Ba2CdC3N6 (C2/m)

Ba2CdC3N6 was modelled from CdCN2 (R-3m) by replacing 66.7% of the Cd by Ba in an ordered pattern.

The geometry is from PBEsol (VASP, 520 eV cutoff) under symmetry constraints. Single-point runs followed with the hybrid HSE06 (Quantum ESPRESSO). Values from the machine-learned potential PET-OMAD-S follow a separate relaxation.

Computing times, on virtual CPUs of a shared Intel Xeon server
Method | k-points | One run
PBEsol (VASP) | 5×5×5 | not given
TPSS (VASP) | 5×5×5 | not given
HSE06 (Quantum ESPRESSO) | 3×3×3 | 11 min on 16 CPUs
DD-RSH-CAM (VASP) | 3×3×3 | not given
PET-OMAD-S | n/a | under 1 s on 1 CPU
One run is the wall time to compute the 12-atom cell from scratch, at fixed geometry with those k-points, plus any analysis of its bands, orbitals and charges, which differs between methods. One run of DD-RSH-CAM (VASP) leaves out the run for its permittivity.

The HSE06 k-mesh misses a band edge, which was reached by a step of 0.08 eV along the PBEsol bands. The formation energy's elemental references include diamond-cubic C.

The crystal is monoclinic (C2/m). Its primitive cell in POSCAR format:
Ba2CdC3N6
1.0
0 2.3852 -5.0121
0 -6.9173 0.0991
-5.9786 3.4587 -0.0495
C N Ba Cd
3 6 2 1
Direct
0.5 0.8333 0.6667
0.5 0.1897 0.3794
0.5 0.477 0.9539
0.7467 0.9437 0.6667
0.7451 0.2448 0.3746
0.7451 0.5369 0.9588
0.2549 0.4219 0.9588
0.2533 0.723 0.6667
0.2549 0.1298 0.3746
0 0.0013 0.0027
0 0.6653 0.3307
0 0.3333 0.6667

Band gap (eV): PBEsol gives 2.62, HSE06 gives 3.75
Formation energy (eV/atom): PBEsol gives −0.544
Volume per atom (Å³): PBEsol gives 17.16, PET-OMAD-S gives 17.15
Mean static permittivity: PBEsol gives 11.1

In PBEsol the gap is nearly direct in this ordered cell; the valence edge is mainly N p; the conduction edge is mainly N s and Cd s. Local-orbital BLYP in the program SIESTA disagrees on the volume per atom, giving 18.91 Å³. The hybrid DD-RSH-CAM in the program VASP disagrees on the band gap, giving 4.99 eV.

At 0 K, PBEsol finds it unstable, with imaginary vibration at the zone centre (down to 26i cm⁻¹).